Ca3Mg2AgTl6Al3 (F222)

Ca3Mg2AgTl6Al3 was modelled from CaMgGa2Al (I-4m2) by replacing Ga by Tl, then replacing 33.3% of the Mg by Ag in an ordered pattern.

r2SCAN: meta-GGA DFT (VASP), gave the structure
SevenNet-l3i5: machine-learned potential, relaxed for itself
LDA: all-electron DFT (FLEUR), at the r2SCAN geometry

Computing times, on virtual CPUs of a shared Intel Xeon server
Method | k-points | One run
r2SCAN (VASP) | 6×6×6 | not given
LDA (FLEUR) | 6×6×6 | 35 min on 8 CPUs
SevenNet-l3i5 | n/a | under 1 s on 1 CPU
One run is the wall time to compute the 15-atom cell from scratch, at fixed geometry with those k-points, plus any analysis of its bands, orbitals and charges, which differs between methods.

A machine-learned potential finds that this structure, once disturbed, distorts and gains at least 44 meV per atom. The density of states is a broadened average over interpolated bands, and can be 20% or more from the value at the Fermi level itself.

The crystal is orthorhombic (F222). Its primitive cell in fractional coordinates:
a, b, c = 6.329, 7.069, 9.971 Å; α, β, γ = 98.17°, 108.5°, 63.41°
Ag 0.5833 0.5 0.1667
Mg 0.9161 0.5 0.8321
Mg 0.2506 0.5 0.5012
Al 0.7475 0.5 0.4951
Al 0.0833 0.5 0.1667
Al 0.4191 0.5 0.8382
Ca 0.0009 0 0.0017
Ca 0.3333 0 0.6667
Ca 0.6658 0 0.3316
Tl 0.0544 0.2281 0.3322
Tl 0.3842 0.2281 0.0011
Tl 0.7191 0.2285 0.6667
Tl 0.2778 0.7719 0.3322
Tl 0.617 0.7719 0.0011
Tl 0.9476 0.7715 0.6667

Method | Formation energy (eV/atom) | Volume per atom (Å³) | Density of states within 0.4 eV of E_F (states/eV per atom)
r2SCAN | −0.162 | 25.22 | 0.27
SevenNet-l3i5 | −0.107 | 26.11 | n/a
LDA | n/a | n/a | 0.32

It has no band gap in r2SCAN.

At 0 K, SevenNet-l3i5 finds it unstable, with imaginary vibration at the zone centre (down to 30i cm⁻¹).